Relaxed structures: MnFe2Co3

Biaxial strain was applied to MnFe2Co3 in the (110) plane. Positive strain is tensile. The atoms and the rest of the lattice relaxed, so that the only stress is the imposed one.

MnFe2Co3 (P4/mmm), spin-polarized, relaxed in r2SCAN+rVV10:
{"group": "P4/mmm", "cell": {"a": 2.832, "c": 8.527}, "sites": [["Co", "1d", 0.5, 0.5, 0.5], ["Co", "2h", 0.5, 0.5, 0.1749], ["Fe", "2g", 0, 0, 0.3335], ["Mn", "1a", 0, 0, 0]]}

MnFe2Co3 (P4/mmm), spin-polarized, relaxed in HSE06:
{"group": "P4/mmm", "cell": {"a": 2.88, "c": 8.645}, "sites": [["Co", "1d", 0.5, 0.5, 0.5], ["Co", "2h", 0.5, 0.5, 0.1776], ["Fe", "2g", 0, 0, 0.3332], ["Mn", "1a", 0, 0, 0]]}

MnFe2Co3 (P4/mmm), spin-polarized, relaxed in HISS:
{"group": "P4/mmm", "cell": {"a": 2.89, "c": 8.73}, "sites": [["Co", "1d", 0.5, 0.5, 0.5], ["Co", "2h", 0.5, 0.5, 0.1798], ["Fe", "2g", 0, 0, 0.3336], ["Mn", "1a", 0, 0, 0]]}

MnFe2Co3 (P4/mmm), -2.4% biaxial strain in the (110) plane, spin-polarized, relaxed in r2SCAN:
{"group": "Cmmm", "cell": {"a": 3.922, "b": 4.072, "c": 8.35}, "sites": [["Co", "2c", 0, 0.5, 0.5], ["Co", "4l", 0, 0.5, 0.174], ["Fe", "4k", 0, 0, 0.3334], ["Mn", "2a", 0, 0, 0]]}

MnFe2Co3 (P4/mmm), -2.4% biaxial strain in the (110) plane, spin-polarized, relaxed in PBEsol:
{"group": "Cmmm", "cell": {"a": 3.881, "b": 4.035, "c": 8.242}, "sites": [["Co", "2c", 0, 0.5, 0.5], ["Co", "4l", 0, 0.5, 0.1704], ["Fe", "4k", 0, 0, 0.3339], ["Mn", "2a", 0, 0, 0]]}

MnFe2Co3 (P4/mmm), -2.4% biaxial strain in the (110) plane, spin-polarized, relaxed in r2SCAN+rVV10:
{"group": "Cmmm", "cell": {"a": 3.909, "b": 4.059, "c": 8.324}, "sites": [["Co", "2c", 0, 0.5, 0.5], ["Co", "4l", 0, 0.5, 0.1738], ["Fe", "4k", 0, 0, 0.3334], ["Mn", "2a", 0, 0, 0]]}

MnFe2Co3 (P4/mmm), -2.4% biaxial strain in the (110) plane, spin-polarized, relaxed in HSE06:
{"group": "Cmmm", "cell": {"a": 3.976, "b": 4.102, "c": 8.438}, "sites": [["Co", "2c", 0, 0.5, 0.5], ["Co", "4l", 0, 0.5, 0.1761], ["Fe", "4k", 0, 0, 0.3331], ["Mn", "2a", 0, 0, 0]]}

MnFe2Co3 (P4/mmm), -2.4% biaxial strain in the (110) plane, spin-polarized, relaxed in HISS:
{"group": "Cmmm", "cell": {"a": 3.988, "b": 4.114, "c": 8.518}, "sites": [["Co", "2c", 0, 0.5, 0.5], ["Co", "4l", 0, 0.5, 0.1781], ["Fe", "4k", 0, 0, 0.3332], ["Mn", "2a", 0, 0, 0]]}

MnFe2Co3 (P4/mmm), -1.2% biaxial strain in the (110) plane, spin-polarized, relaxed in r2SCAN:
{"group": "Cmmm", "cell": {"a": 3.97, "b": 4.045, "c": 8.453}, "sites": [["Co", "2c", 0, 0.5, 0.5], ["Co", "4l", 0, 0.5, 0.1746], ["Fe", "4k", 0, 0, 0.3335], ["Mn", "2a", 0, 0, 0]]}

MnFe2Co3 (P4/mmm), -1.2% biaxial strain in the (110) plane, spin-polarized, relaxed in PBEsol:
{"group": "Cmmm", "cell": {"a": 3.929, "b": 4.005, "c": 8.343}, "sites": [["Co", "2c", 0, 0.5, 0.5], ["Co", "4l", 0, 0.5, 0.171], ["Fe", "4k", 0, 0, 0.3338], ["Mn", "2a", 0, 0, 0]]}

MnFe2Co3 (P4/mmm), -1.2% biaxial strain in the (110) plane, spin-polarized, relaxed in r2SCAN+rVV10:
{"group": "Cmmm", "cell": {"a": 3.957, "b": 4.032, "c": 8.426}, "sites": [["Co", "2c", 0, 0.5, 0.5], ["Co", "4l", 0, 0.5, 0.1743], ["Fe", "4k", 0, 0, 0.3335], ["Mn", "2a", 0, 0, 0]]}

MnFe2Co3 (P4/mmm), +1.2% biaxial strain in the (110) plane, spin-polarized, relaxed in r2SCAN:
{"group": "Cmmm", "cell": {"a": 3.991, "b": 4.067, "c": 8.658}, "sites": [["Co", "2c", 0, 0.5, 0.5], ["Co", "4l", 0, 0.5, 0.1758], ["Fe", "4k", 0, 0, 0.3336], ["Mn", "2a", 0, 0, 0]]}

MnFe2Co3 (P4/mmm), +1.2% biaxial strain in the (110) plane, spin-polarized, relaxed in PBEsol:
{"group": "Cmmm", "cell": {"a": 3.946, "b": 4.024, "c": 8.546}, "sites": [["Co", "2c", 0, 0.5, 0.5], ["Co", "4l", 0, 0.5, 0.1723], ["Fe", "4k", 0, 0, 0.3338], ["Mn", "2a", 0, 0, 0]]}

MnFe2Co3 (P4/mmm), +1.2% biaxial strain in the (110) plane, spin-polarized, relaxed in r2SCAN+rVV10:
{"group": "Cmmm", "cell": {"a": 3.978, "b": 4.053, "c": 8.631}, "sites": [["Co", "2c", 0, 0.5, 0.5], ["Co", "4l", 0, 0.5, 0.1755], ["Fe", "4k", 0, 0, 0.3336], ["Mn", "2a", 0, 0, 0]]}

MnFe2Co3 (P4/mmm), +2.4% biaxial strain in the (110) plane, spin-polarized, relaxed in r2SCAN:
{"group": "Cmmm", "cell": {"a": 3.962, "b": 4.115, "c": 8.761}, "sites": [["Co", "2c", 0, 0.5, 0.5], ["Co", "4l", 0, 0.5, 0.1764], ["Fe", "4k", 0, 0, 0.3338], ["Mn", "2a", 0, 0, 0]]}

MnFe2Co3 (P4/mmm), +2.4% biaxial strain in the (110) plane, spin-polarized, relaxed in PBEsol:
{"group": "Cmmm", "cell": {"a": 3.914, "b": 4.072, "c": 8.647}, "sites": [["Co", "2c", 0, 0.5, 0.5], ["Co", "4l", 0, 0.5, 0.173], ["Fe", "4k", 0, 0, 0.3338], ["Mn", "2a", 0, 0, 0]]}

MnFe2Co3 (P4/mmm), +2.4% biaxial strain in the (110) plane, spin-polarized, relaxed in r2SCAN+rVV10:
{"group": "Cmmm", "cell": {"a": 3.949, "b": 4.101, "c": 8.733}, "sites": [["Co", "2c", 0, 0.5, 0.5], ["Co", "4l", 0, 0.5, 0.1762], ["Fe", "4k", 0, 0, 0.3338], ["Mn", "2a", 0, 0, 0]]}

MnFe2Co3 (P4/mmm), +2.4% biaxial strain in the (110) plane, spin-polarized, relaxed in HSE06:
{"group": "Cmmm", "cell": {"a": 4.028, "b": 4.171, "c": 8.853}, "sites": [["Co", "2c", 0, 0.5, 0.5], ["Co", "4l", 0, 0.5, 0.1793], ["Fe", "4k", 0, 0, 0.3337], ["Mn", "2a", 0, 0, 0]]}

MnFe2Co3 (P4/mmm), +2.4% biaxial strain in the (110) plane, spin-polarized, relaxed in HISS:
{"group": "Cmmm", "cell": {"a": 4.064, "b": 4.185, "c": 8.937}, "sites": [["Co", "2c", 0, 0.5, 0.5], ["Co", "4l", 0, 0.5, 0.1817], ["Fe", "4k", 0, 0, 0.334], ["Mn", "2a", 0, 0, 0]]}

MnFe2Co3 (P4/mmm), +2.4% biaxial strain in the (110) plane, other dimensions held, spin-polarized, relaxed in r2SCAN:
{"group": "Cmmm", "cell": {"a": 4.019, "b": 4.115, "c": 8.761}, "sites": [["Co", "2c", 0, 0.5, 0.5], ["Co", "4l", 0, 0.5, 0.1766], ["Fe", "4k", 0, 0, 0.3338], ["Mn", "2a", 0, 0, 0]]}

MnFe2Co3 (P4/mmm), +2.4% biaxial strain in the (110) plane, other dimensions held, spin-polarized, relaxed in PBEsol:
{"group": "Cmmm", "cell": {"a": 3.976, "b": 4.072, "c": 8.647}, "sites": [["Co", "2c", 0, 0.5, 0.5], ["Co", "4l", 0, 0.5, 0.1734], ["Fe", "4k", 0, 0, 0.3338], ["Mn", "2a", 0, 0, 0]]}

MnFe2Co3 (P4/mmm), +2.4% biaxial strain in the (110) plane, other dimensions held, spin-polarized, relaxed in r2SCAN+rVV10:
{"group": "Cmmm", "cell": {"a": 4.005, "b": 4.101, "c": 8.733}, "sites": [["Co", "2c", 0, 0.5, 0.5], ["Co", "4l", 0, 0.5, 0.1763], ["Fe", "4k", 0, 0, 0.3337], ["Mn", "2a", 0, 0, 0]]}

MnFe2Co3 (P4/mmm), +2.4% biaxial strain in the (110) plane, other dimensions held, spin-polarized, relaxed in HSE06:
{"group": "Cmmm", "cell": {"a": 4.074, "b": 4.171, "c": 8.853}, "sites": [["Co", "2c", 0, 0.5, 0.5], ["Co", "4l", 0, 0.5, 0.1795], ["Fe", "4k", 0, 0, 0.3338], ["Mn", "2a", 0, 0, 0]]}

MnFe2Co3 (P4/mmm), +2.4% biaxial strain in the (110) plane, other dimensions held, spin-polarized, relaxed in HISS:
{"group": "Cmmm", "cell": {"a": 4.086, "b": 4.185, "c": 8.937}, "sites": [["Co", "2c", 0, 0.5, 0.5], ["Co", "4l", 0, 0.5, 0.1818], ["Fe", "4k", 0, 0, 0.3339], ["Mn", "2a", 0, 0, 0]]}
